CrCuSeTe (P3m1)

This crystal was derived from CrFeSeTe (P3m1; itself made from CrTe by substitution) by replacing Fe by Cu.

We optimised the atoms and lattice with plane-wave PBEsol in Quantum ESPRESSO, keeping the symmetry. We then ran r2SCAN (VASP) on the result. For comparison we relaxed it with the machine-learned potential MACE-MPA-0.

Computing times, on virtual CPUs of a shared server
Method | k-points | One run
PBEsol (Quantum ESPRESSO) | 11×11×7 | 1.8 min on 8 CPUs
r2SCAN (VASP) | 11×11×7 | not given
HSE06 (VASP) | 6×6×4 | not given
MACE-MPA-0 | n/a | under 1 s on 1 CPU
One run is the wall time to compute the 4-atom cell from scratch, at fixed geometry with those k-points, plus any analysis of its bands, orbitals and charges, which differs between methods.

A machine-learned potential finds that this structure, once disturbed, distorts and gains at least 10 meV per atom. The Fermi velocity is from interpolated bands, which at times puts it 10 to 20% too low. The density of states is a broadened average over interpolated bands, and can be 20% or more from the value at the Fermi level itself. The spins were started parallel, and another order may lie lower.

data_CrCuSeTe
_symmetry_space_group_name_H-M 'P3m1'
_symmetry_Int_Tables_number 156
_cell_length_a 3.879
_cell_length_b 3.879
_cell_length_c 5.735
_cell_angle_alpha 90
_cell_angle_beta 90
_cell_angle_gamma 120
loop_
_atom_site_label
_atom_site_fract_x
_atom_site_fract_y
_atom_site_fract_z
Cr1 0 0 0.0171
Cu1 0 0 0.4882
Se1 0.6667 0.3333 0.2424
Te1 0.3333 0.6667 0.7523

At 0 K, MACE-MPA-0 finds almost no stiffness against one strain.

Property | PBEsol | MACE-MPA-0 | r2SCAN
Formation energy (eV/atom) | −0.127 | −0.172 | n/a
Spin moment per atom (μB) | 0.76 | n/a | 0.75
Volume per atom (Å³) | 18.68 | 19.90 | n/a
Density of states at E_F (states/eV per atom) | 0.27 | n/a | 0.20
Mean Fermi velocity (10⁵ m/s) | 3.4 | n/a | 3.5

It has no band gap in PBEsol. Local-orbital PBE in the program CP2K has no result, as it didn't converge within the allowed steps.